NbWCr2 (Fm-3m)

The starting structure is a calculated one from the Alexandria database (agm002664933).

We optimised the atoms and lattice with plane-wave r2SCAN in our DFT code, keeping the symmetry. We then ran RPA@r2SCAN (VASP) on the result. For comparison we relaxed it with PBEsol (GPAW).

Computing times, on virtual CPUs of a shared AMD EPYC server
Method | k-points | One run
r2SCAN (our DFT code) | 10×10×10 | 20 s on 1 CPU
r2SCAN (VASP) | 10×10×10 | not given
PBEsol (GPAW) | 10×10×10 | not given
mBEEF (VASP) | 10×10×10 | not given
revTPSS (VASP) | 10×10×10 | not given
HSE06 (our DFT code) | 8×8×8 | 37 s on 2 CPUs
HISS (our DFT code) | 8×8×8 | 35 s on 2 CPUs
RPA@r2SCAN (VASP) | n/a | not given
One run is the wall time to compute the 4-atom cell from scratch, at fixed geometry with those k-points, plus any analysis of its bands, orbitals and charges, which differs between methods. The RPA's time for a cell covers about twenty starts of its program, on the primitive cell and several k-meshes, which count as one run.

The properties listed below are for a state with no moment on Cr. The RPA's numerical error is about 5 meV per atom in a crystal with a clear gap and 15 in one without, or at times three times that, so it doesn't resolve smaller differences. Its formation energies count from magnetic elements whose own energies can be 0.1 to 0.2 eV per atom off. The Fermi velocity is from interpolated bands, which at times puts it 10 to 20% too low. The density of states is a broadened average over interpolated bands, and can be 20% or more from the value at the Fermi level itself.

The crystal is cubic (Fm-3m). Its primitive cell in JSON:
{"lattice_angstrom": [[0.0, 3.0446, 3.0446], [3.0446, 0.0, 3.0446], [3.0446, 3.0446, 0.0]], "species": ["Cr", "Cr", "Nb", "W"], "fractional": [[0.25, 0.25, 0.25], [0.75, 0.75, 0.75], [0.0, 0.0, 0.0], [0.5, 0.5, 0.5]]}

Property | r2SCAN | PBEsol | RPA@r2SCAN
Formation energy (eV/atom) | 0.135 | 0.008 | 0.011
Volume per atom (Å³) | 14.11 | 13.84 | n/a
Density of states at E_F (states/eV per atom) | 0.60 | 0.61 | n/a
Highest phonon at Γ (cm⁻¹) | n/a | 288 | n/a
Mean Fermi velocity (10⁵ m/s) | 5.3 | 5.2 | n/a

It has no band gap in r2SCAN, and the states at the Fermi level are mainly Cr d. It has none in HSE06 or HISS either.

At 0 K, PBEsol finds no imaginary vibration at the zone centre. In r2SCAN it is unstable against its elements.